Relaxed structures: ZnTiO3

A uniaxial stress strained ZnTiO3 along [0001]. Positive strain is tensile. The atoms and the rest of the lattice relaxed, so that the only stress is the imposed one.

ZnTiO3 (R3c), +1.2% uniaxial strain along [0001], relaxed in HSE06 (VASP):
{"group": "R3c", "cell": {"a": 5.074, "c": 13.9}, "sites": [["O", "18b", 0.0456, 0.3422, 0.2834], ["Ti", "6a", 0, 0, 0.2208], ["Zn", "6a", 0, 0, 0.001]]}

ZnTiO3 (R3c), +1.2% uniaxial strain along [0001], relaxed in PBEsol (Quantum ESPRESSO):
{"group": "R3c", "cell": {"a": 5.06, "c": 13.875}, "sites": [["O", "18b", 0.01, 0.3768, 0.0498], ["Ti", "6a", 0, 0, 0.2795], ["Zn", "6a", 0, 0, 0.4989]]}

ZnTiO3 (R3c), +1.2% uniaxial strain along [0001], relaxed in r2SCAN (VASP):
{"group": "R3c", "cell": {"a": 5.078, "c": 13.912}, "sites": [["O", "18b", 0.0432, 0.3435, 0.2835], ["Ti", "6a", 0, 0, 0.2203], ["Zn", "6a", 0, 0, 0.0013]]}

ZnTiO3 (R3c), +2.4% uniaxial strain along [0001], relaxed in HSE06 (VASP):
{"group": "R3c", "cell": {"a": 5.061, "c": 14.065}, "sites": [["O", "18b", 0.045, 0.3419, 0.283], ["Ti", "6a", 0, 0, 0.221], ["Zn", "6a", 0, 0, 0.0021]]}

ZnTiO3 (R3c), +2.4% uniaxial strain along [0001], relaxed in PBEsol (Quantum ESPRESSO):
{"group": "R3c", "cell": {"a": 5.045, "c": 14.04}, "sites": [["O", "18b", 0.0098, 0.3765, 0.0502], ["Ti", "6a", 0, 0, 0.2795], ["Zn", "6a", 0, 0, 0.4979]]}

ZnTiO3 (R3c), +2.4% uniaxial strain along [0001], relaxed in r2SCAN (VASP):
{"group": "R3c", "cell": {"a": 5.064, "c": 14.077}, "sites": [["O", "18b", 0.0428, 0.3433, 0.2832], ["Ti", "6a", 0, 0, 0.2204], ["Zn", "6a", 0, 0, 0.0021]]}

ZnTiO3 (R3c), +3.6% uniaxial strain along [0001], relaxed in HSE06 (VASP):
{"group": "R3c", "cell": {"a": 5.049, "c": 14.23}, "sites": [["O", "18b", 0.0083, 0.3778, 0.0507], ["Ti", "6a", 0, 0, 0.2788], ["Zn", "6a", 0, 0, 0.497]]}

ZnTiO3 (R3c), +3.6% uniaxial strain along [0001], relaxed in PBEsol (Quantum ESPRESSO):
{"group": "R3c", "cell": {"a": 5.031, "c": 14.204}, "sites": [["O", "18b", 0.0096, 0.376, 0.0506], ["Ti", "6a", 0, 0, 0.2794], ["Zn", "6a", 0, 0, 0.4968]]}

ZnTiO3 (R3c), +3.6% uniaxial strain along [0001], relaxed in r2SCAN (VASP):
{"group": "R3c", "cell": {"a": 5.051, "c": 14.242}, "sites": [["O", "18b", 0.0422, 0.3431, 0.2827], ["Ti", "6a", 0, 0, 0.2205], ["Zn", "6a", 0, 0, 0.0034]]}

ZnTiO3 (R3c), +3.6% uniaxial strain along [0001], other dimensions held, relaxed in HSE06 (VASP):
{"group": "R3c", "cell": {"a": 5.088, "c": 14.23}, "sites": [["O", "18b", 0.0444, 0.3408, 0.2825], ["Ti", "6a", 0, 0, 0.2218], ["Zn", "6a", 0, 0, 0.0028]]}

ZnTiO3 (R3c), +3.6% uniaxial strain along [0001], other dimensions held, relaxed in PBEsol (Quantum ESPRESSO):
{"group": "R3c", "cell": {"a": 5.075, "c": 14.204}, "sites": [["O", "18b", 0.0426, 0.3421, 0.2827], ["Ti", "6a", 0, 0, 0.2213], ["Zn", "6a", 0, 0, 0.0028]]}

ZnTiO3 (R3c), +3.6% uniaxial strain along [0001], other dimensions held, relaxed in r2SCAN (VASP):
{"group": "R3c", "cell": {"a": 5.093, "c": 14.242}, "sites": [["O", "18b", 0.0423, 0.3423, 0.2826], ["Ti", "6a", 0, 0, 0.2211], ["Zn", "6a", 0, 0, 0.0031]]}
